Relaxed structures: MnGa

Films of MnGa with (110) faces were cut to different thicknesses. Each has the bulk's composition, and bare surfaces. Indices refer to the conventional cell of the ordered crystal (P4/mmm). On the cubic axes of the simpler crystal in which Mn and Ga aren't told apart, (110) is of the type {100}. The in-plane lattice was held at the bulk's, and all atoms relaxed.

The (110) surface of MnGa (P4/mmm), 5.7 Å film, spin-polarized, relaxed in PBEsol (GPAW):
6
Lattice="3.5787 0 0 0 3.8002 0 0 0 16.7775" pbc="T T F"
Ga 0 1.9 6.334
Mn 1.789 0 6.509
Ga 0 0 8.389
Mn 1.789 1.9 8.389
Mn 1.789 0 10.268
Ga 0 1.9 10.444

The (110) surface of MnGa (P4/mmm), 9.4 Å film, spin-polarized, relaxed in PBEsol (GPAW):
10
Lattice="3.5787 0 0 0 3.8002 0 0 0 20.5549" pbc="T T F"
Ga 0 1.9 6.318
Mn 1.789 0 6.515
Ga 0 0 8.339
Mn 1.789 1.9 8.405
Mn 1.789 0 10.277
Ga 0 1.9 10.277
Mn 1.789 1.9 12.15
Ga 0 0 12.216
Mn 1.789 0 14.04
Ga 0 1.9 14.237
